Relaxed structures: H4CuBO4Cl

In H4CuBO4Cl, one B atom in 4 was replaced by Al or Ge. All runs used one cell of 44 atoms, in which the atoms and the lattice relaxed.

H4CuBO4Cl (P4/n), spin-polarized, relaxed in r2SCAN:
{"group": "P4/n", "origin": 2, "cell": {"a": 6.131, "c": 5.67}, "sites": [["B", "2a", 0.25, 0.75, 0], ["Cl", "2c", 0.25, 0.25, 0.3574], ["Cu", "2c", 0.25, 0.25, 0.8723], ["H", "8g", 0.0649, 0.5941, 0.755], ["O", "8g", 0.0633, 0.8058, 0.1504]]}

H4CuBO4Cl (P4/n), spin-polarized, relaxed in PBEsol:
{"group": "P4/n", "origin": 2, "cell": {"a": 6.079, "c": 5.732}, "sites": [["B", "2a", 0.25, 0.75, 0], ["Cl", "2c", 0.25, 0.25, 0.3499], ["Cu", "2c", 0.25, 0.25, 0.8732], ["H", "8g", 0.0531, 0.596, 0.7614], ["O", "8g", 0.0635, 0.8101, 0.1503]]}

H4CuBO4Cl (P4/n), spin-polarized, relaxed in r2SCAN+D3(BJ):
{"group": "P4/n", "origin": 2, "cell": {"a": 6.12, "c": 5.567}, "sites": [["B", "2a", 0.25, 0.75, 0], ["Cl", "2c", 0.25, 0.25, 0.3592], ["Cu", "2c", 0.25, 0.25, 0.8684], ["H", "8g", 0.0641, 0.5946, 0.7509], ["O", "8g", 0.0634, 0.8062, 0.1533]]}

Al substituting for B in H4CuBO4Cl (P4/n), 1 in 4, spin-polarized, relaxed in r2SCAN:
{"group": "I-4", "cell": {"a": 8.803, "c": 11.441}, "sites": [["Al", "2d", 0, 0.5, 0.75], ["B", "2c", 0, 0.5, 0.25], ["B", "4e", 0, 0, 0.2473], ["Cl", "8g", 0.2448, 0.2504, 0.5772], ["Cu", "8g", 0.2427, 0.2569, 0.3198], ["H", "8g", 0.0047, 0.3058, 0.8874], ["H", "8g", 0.0127, 0.1675, 0.6304], ["H", "8g", 0.021, 0.6707, 0.3692], ["H", "8g", 0.022, 0.1703, 0.1294], ["O", "8g", 0.0598, 0.378, 0.3242], ["O", "8g", 0.0609, 0.8772, 0.1726], ["O", "8g", 0.065, 0.8793, 0.6792], ["O", "8g", 0.0785, 0.3618, 0.8413]]}

Al substituting for B in H4CuBO4Cl (P4/n), 1 in 4, spin-polarized, relaxed in PBEsol:
{"group": "I-4", "cell": {"a": 8.719, "c": 11.594}, "sites": [["Al", "2d", 0, 0.5, 0.75], ["B", "2c", 0, 0.5, 0.25], ["B", "4e", 0, 0, 0.2477], ["Cl", "8g", 0.2454, 0.2497, 0.5803], ["Cu", "8g", 0.2428, 0.2569, 0.3196], ["H", "8g", 0.003, 0.699, 0.8844], ["H", "8g", 0.0195, 0.1722, 0.6331], ["H", "8g", 0.0277, 0.6754, 0.3659], ["H", "8g", 0.0287, 0.1754, 0.1333], ["O", "8g", 0.0576, 0.3759, 0.3239], ["O", "8g", 0.0585, 0.8751, 0.1733], ["O", "8g", 0.0627, 0.8769, 0.6793], ["O", "8g", 0.076, 0.3599, 0.8424]]}

Al substituting for B in H4CuBO4Cl (P4/n), 1 in 4, spin-polarized, relaxed in r2SCAN+D3(BJ):
{"group": "I-4", "cell": {"a": 8.789, "c": 11.186}, "sites": [["Al", "2d", 0, 0.5, 0.75], ["B", "2c", 0, 0.5, 0.25], ["B", "4e", 0, 0, 0.2472], ["Cl", "8g", 0.2432, 0.2506, 0.5758], ["Cu", "8g", 0.2428, 0.2569, 0.3226], ["H", "8g", 0.0037, 0.3058, 0.8904], ["H", "8g", 0.0132, 0.1675, 0.6279], ["H", "8g", 0.0214, 0.6708, 0.3718], ["H", "8g", 0.0229, 0.1704, 0.127], ["O", "8g", 0.0597, 0.378, 0.326], ["O", "8g", 0.0605, 0.8771, 0.1706], ["O", "8g", 0.0649, 0.8793, 0.6776], ["O", "8g", 0.078, 0.3617, 0.8435]]}

Ge substituting for B in H4CuBO4Cl (P4/n), 1 in 4, spin-polarized, relaxed in r2SCAN:
{"group": "I-4", "cell": {"a": 8.932, "c": 11.238}, "sites": [["B", "2c", 0, 0.5, 0.25], ["B", "4e", 0, 0, 0.2486], ["Cl", "8g", 0.2401, 0.7408, 0.9221], ["Cu", "8g", 0.2397, 0.2593, 0.3164], ["Ge", "2d", 0, 0.5, 0.75], ["H", "8g", 0.0076, 0.6943, 0.8821], ["H", "8g", 0.01, 0.1625, 0.6253], ["H", "8g", 0.0176, 0.1653, 0.1268], ["H", "8g", 0.0216, 0.6699, 0.3696], ["O", "8g", 0.0579, 0.3795, 0.3254], ["O", "8g", 0.0626, 0.8802, 0.1728], ["O", "8g", 0.0656, 0.8812, 0.6769], ["O", "8g", 0.0742, 0.3613, 0.843]]}

Ge substituting for B in H4CuBO4Cl (P4/n), 1 in 4, spin-polarized, relaxed in PBEsol:
{"group": "I-4", "cell": {"a": 8.837, "c": 11.436}, "sites": [["B", "2c", 0, 0.5, 0.25], ["B", "4e", 0, 0, 0.249], ["Cl", "8g", 0.241, 0.7422, 0.9181], ["Cu", "8g", 0.2404, 0.2589, 0.3153], ["Ge", "2d", 0, 0.5, 0.75], ["H", "8g", 0.0156, 0.6976, 0.8793], ["H", "8g", 0.0168, 0.1679, 0.629], ["H", "8g", 0.0245, 0.1706, 0.1316], ["H", "8g", 0.0274, 0.675, 0.3653], ["O", "8g", 0.0563, 0.3774, 0.3247], ["O", "8g", 0.0602, 0.8778, 0.1739], ["O", "8g", 0.0635, 0.8786, 0.6774], ["O", "8g", 0.0719, 0.3589, 0.8437]]}

Ge substituting for B in H4CuBO4Cl (P4/n), 1 in 4, spin-polarized, relaxed in r2SCAN+D3(BJ):
{"group": "I-4", "cell": {"a": 8.914, "c": 10.992}, "sites": [["B", "2c", 0, 0.5, 0.25], ["B", "4e", 0, 0, 0.2486], ["Cl", "8g", 0.2405, 0.2594, 0.5766], ["Cu", "8g", 0.2395, 0.2593, 0.3199], ["Ge", "2d", 0, 0.5, 0.75], ["H", "8g", 0.0086, 0.6946, 0.8846], ["H", "8g", 0.0109, 0.1625, 0.6225], ["H", "8g", 0.0187, 0.1654, 0.1244], ["H", "8g", 0.0231, 0.6704, 0.3717], ["O", "8g", 0.057, 0.379, 0.3271], ["O", "8g", 0.0621, 0.88, 0.1709], ["O", "8g", 0.0652, 0.881, 0.6752], ["O", "8g", 0.0737, 0.3612, 0.8453]]}
